Relaxed structures: Ti5Co3

In Ti5Co3, one Ti atom in 20 (site 1 of 3) was replaced by Mg, Mn or W. All runs used one cell of 32 atoms, in which the atoms and the lattice relaxed.

Ti5Co3 (P4/mmm), spin-polarized, relaxed in PBEsol:
{"group": "P4/mmm", "cell": {"a": 2.957, "c": 12.335}, "sites": [["Co", "1b", 0, 0, 0.5], ["Co", "2h", 0.5, 0.5, 0.1135], ["Ti", "1a", 0, 0, 0], ["Ti", "2g", 0, 0, 0.2364], ["Ti", "2h", 0.5, 0.5, 0.3809]]}

Mg substituting for Ti (site 1 of 3) in Ti5Co3 (P4/mmm), 1 in 20, spin-polarized, relaxed in PBEsol:
{"group": "I4/mmm", "cell": {"a": 5.912, "c": 24.67}, "sites": [["Co", "4d", 0, 0.5, 0.25], ["Co", "4e", 0, 0, 0.2504], ["Co", "16m", 0.2428, 0.2428, 0.4415], ["Mg", "2a", 0, 0, 0], ["Ti", "2b", 0, 0, 0.5], ["Ti", "4c", 0, 0.5, 0], ["Ti", "4e", 0, 0, 0.1168], ["Ti", "4e", 0, 0, 0.3808], ["Ti", "8g", 0, 0.5, 0.1183], ["Ti", "16m", 0.2489, 0.2489, 0.1904]]}

Mg substituting for Ti (site 1 of 3) in Ti5Co3 (P4/mmm), 1 in 20, spin-polarized, relaxed in r2SCAN (doubtful):
{"group": "I4/mmm", "cell": {"a": 6.001, "c": 25.175}, "sites": [["Co", "4d", 0, 0.5, 0.25], ["Co", "4e", 0, 0, 0.2503], ["Co", "16m", 0.2438, 0.2438, 0.4406], ["Mg", "2a", 0, 0, 0], ["Ti", "2b", 0, 0, 0.5], ["Ti", "4c", 0, 0.5, 0], ["Ti", "4e", 0, 0, 0.117], ["Ti", "4e", 0, 0, 0.3817], ["Ti", "8g", 0, 0.5, 0.1179], ["Ti", "16m", 0.2492, 0.2492, 0.1909]]}

Mn substituting for Ti (site 1 of 3) in Ti5Co3 (P4/mmm), 1 in 20, spin-polarized, relaxed in PBEsol:
{"group": "I4/mmm", "cell": {"a": 5.893, "c": 24.711}, "sites": [["Co", "4d", 0, 0.5, 0.25], ["Co", "4e", 0, 0, 0.2504], ["Co", "16m", 0.2482, 0.2482, 0.4427], ["Mn", "2a", 0, 0, 0], ["Ti", "2b", 0, 0, 0.5], ["Ti", "4c", 0, 0.5, 0], ["Ti", "4e", 0, 0, 0.116], ["Ti", "4e", 0, 0, 0.3813], ["Ti", "8g", 0, 0.5, 0.1183], ["Ti", "16m", 0.2491, 0.2491, 0.1903]]}

Mn substituting for Ti (site 1 of 3) in Ti5Co3 (P4/mmm), 1 in 20, spin-polarized, relaxed in r2SCAN (doubtful):
{"group": "I4/mmm", "cell": {"a": 5.979, "c": 25.205}, "sites": [["Co", "4d", 0, 0.5, 0.25], ["Co", "4e", 0, 0, 0.2502], ["Co", "16m", 0.2489, 0.2489, 0.4418], ["Mn", "2a", 0, 0, 0], ["Ti", "2b", 0, 0, 0.5], ["Ti", "4c", 0, 0.5, 0], ["Ti", "4e", 0, 0, 0.1167], ["Ti", "4e", 0, 0, 0.3823], ["Ti", "8g", 0, 0.5, 0.118], ["Ti", "16m", 0.2497, 0.2497, 0.1907]]}

W substituting for Ti (site 1 of 3) in Ti5Co3 (P4/mmm), 1 in 20, spin-polarized, relaxed in PBEsol:
{"group": "I4/mmm", "cell": {"a": 5.929, "c": 24.637}, "sites": [["Co", "4d", 0, 0.5, 0.25], ["Co", "4e", 0, 0, 0.2499], ["Co", "16m", 0.2486, 0.2486, 0.4435], ["Ti", "2b", 0, 0, 0.5], ["Ti", "4c", 0, 0.5, 0], ["Ti", "4e", 0, 0, 0.118], ["Ti", "4e", 0, 0, 0.3812], ["Ti", "8g", 0, 0.5, 0.1183], ["Ti", "16m", 0.2496, 0.2496, 0.1905], ["W", "2a", 0, 0, 0]]}

W substituting for Ti (site 1 of 3) in Ti5Co3 (P4/mmm), 1 in 20, spin-polarized, relaxed in r2SCAN (doubtful):
{"group": "I4/mmm", "cell": {"a": 5.989, "c": 25.349}, "sites": [["Co", "4d", 0, 0.5, 0.25], ["Co", "4e", 0, 0, 0.2502], ["Co", "16m", 0.2487, 0.2487, 0.4413], ["Ti", "2b", 0, 0, 0.5], ["Ti", "4c", 0, 0.5, 0], ["Ti", "4e", 0, 0, 0.1176], ["Ti", "4e", 0, 0, 0.3811], ["Ti", "8g", 0, 0.5, 0.1186], ["Ti", "16m", 0.2495, 0.2495, 0.1911], ["W", "2a", 0, 0, 0]]}
